Relaxed structures: Mo4BSi

Films of Mo4BSi with (101) faces were cut to different thicknesses. Each has the bulk's composition, and bare surfaces. The in-plane lattice was held at the bulk's, and all atoms relaxed.

Mo4BSi (P4/mcc), relaxed in r2SCAN:
{"group": "P4/mcc", "cell": {"a": 5.727, "c": 4.853}, "sites": [["B", "2c", 0.5, 0.5, 0.25], ["Mo", "8m", 0.1783, 0.3478, 0], ["Si", "2a", 0, 0, 0.25]]}

Mo4BSi (P4/mcc), relaxed in PBEsol:
{"group": "P4/mcc", "cell": {"a": 5.694, "c": 4.835}, "sites": [["B", "2c", 0.5, 0.5, 0.25], ["Mo", "8m", 0.1779, 0.3493, 0], ["Si", "2a", 0, 0, 0.25]]}

The (101) surface of Mo4BSi (P4/mcc), 3.7 Å film, relaxed in r2SCAN:
12
Lattice="5.7264 0 0 0 7.5063 0 0 0 15.5746" pbc="T T F"
Si 0.035 6.636 6.466
Mo 3.813 0.705 6.668
Mo 1.11 4.339 6.868
B 2.892 2.794 7.058
Mo 0.938 1.494 7.274
Mo 3.77 5.12 7.416
Mo 1.957 6.748 8.158
Mo 4.788 2.867 8.301
B 2.834 1.567 8.516
Mo 4.617 0.023 8.707
Mo 1.914 3.656 8.907
Si 5.692 5.232 9.109

The (101) surface of Mo4BSi (P4/mcc), 3.7 Å film, relaxed in PBEsol:
12
Lattice="5.6935 0 0 0 7.4695 0 0 0 15.5746" pbc="T T F"
Si 0.042 6.597 6.479
Mo 3.779 0.698 6.671
Mo 1.096 4.304 6.875
B 2.875 2.779 7.061
Mo 0.939 1.483 7.274
Mo 3.745 5.095 7.407
Mo 1.949 6.715 8.168
Mo 4.755 2.857 8.3
B 2.818 1.56 8.514
Mo 4.597 0.036 8.7
Mo 1.914 3.642 8.904
Si 5.651 5.212 9.095

The (101) surface of Mo4BSi (P4/mcc), 5.5 Å film, relaxed in r2SCAN:
18
Lattice="5.7264 0 0 0 7.5063 0 0 0 17.4173" pbc="T T F"
Si 5.7 6.569 6.522
Mo 3.867 0.759 6.787
Mo 1.227 4.297 6.762
B 2.83 2.735 7.088
Mo 0.935 1.447 7.317
Mo 3.629 5.046 7.286
Mo 1.935 6.719 8.285
Mo 4.715 2.834 8.423
B 2.8 1.394 8.709
Si 5.686 5.147 8.709
Mo 4.715 7.46 8.995
Mo 1.935 3.576 9.132
Mo 0.935 1.341 10.101
Mo 3.629 5.249 10.131
B 2.83 0.054 10.329
Mo 3.867 2.03 10.63
Mo 1.227 5.998 10.655
Si 5.7 3.726 10.896

The (101) surface of Mo4BSi (P4/mcc), 5.5 Å film, relaxed in PBEsol:
18
Lattice="5.6935 0 0 0 7.4695 0 0 0 17.4173" pbc="T T F"
Si 5.671 6.551 6.525
Mo 3.83 0.757 6.79
Mo 1.221 4.281 6.763
B 2.819 2.736 7.11
Mo 0.935 1.449 7.32
Mo 3.604 5.024 7.288
Mo 1.922 6.692 8.278
Mo 4.692 2.818 8.424
B 2.787 1.388 8.709
Si 5.656 5.122 8.709
Mo 4.692 7.427 8.993
Mo 1.922 3.552 9.14
Mo 0.935 1.326 10.098
Mo 3.604 5.221 10.129
B 2.819 0.039 10.307
Mo 3.83 2.018 10.627
Mo 1.221 5.964 10.654
Si 5.671 3.694 10.892

The (101) surface of Mo4BSi (P4/mcc), 7.4 Å film, relaxed in r2SCAN:
24
Lattice="5.7264 0 0 0 7.5063 0 0 0 19.26" pbc="T T F"
Si 5.715 6.68 6.55
Mo 1.196 4.351 6.706
B 2.863 2.909 6.827
Mo 3.815 0.849 6.862
Mo 3.672 5.1 7.215
Mo 1.079 1.461 7.336
Mo 4.725 2.785 8.287
Mo 1.98 6.657 8.362
Si 5.702 5.154 8.67
B 2.839 1.305 8.913
Mo 1.982 3.578 8.995
Mo 4.751 7.436 9.01
Mo 0.976 1.286 10.25
Mo 3.744 5.145 10.265
B 2.887 7.417 10.347
Si 0.025 3.569 10.59
Mo 3.746 2.066 10.898
Mo 1.001 5.938 10.973
Mo 4.647 7.261 11.924
Mo 2.054 3.622 12.045
Mo 1.911 0.367 12.398
B 2.863 5.814 12.433
Mo 4.53 4.371 12.554
Si 0.011 2.042 12.71

The (101) surface of Mo4BSi (P4/mcc), 7.4 Å film, relaxed in PBEsol:
24
Lattice="5.6935 0 0 0 7.4695 0 0 0 19.26" pbc="T T F"
Si 5.688 6.651 6.559
Mo 1.19 4.326 6.715
Mo 3.777 0.831 6.87
B 2.855 2.896 6.872
Mo 3.646 5.074 7.224
Mo 1.074 1.455 7.346
Mo 4.702 2.77 8.3
Mo 1.965 6.627 8.376
Si 5.671 5.127 8.67
B 2.827 1.307 8.901
Mo 1.979 3.557 9.015
Mo 4.721 7.4 9.019
Mo 0.972 1.28 10.241
Mo 3.715 5.123 10.245
B 2.866 7.372 10.359
Si 0.023 3.553 10.59
Mo 3.728 2.053 10.884
Mo 0.992 5.91 10.96
Mo 4.619 7.225 11.914
Mo 2.048 3.605 12.036
Mo 1.916 0.379 12.39
B 2.838 5.783 12.388
Mo 4.504 4.353 12.545
Si 0.006 2.029 12.701
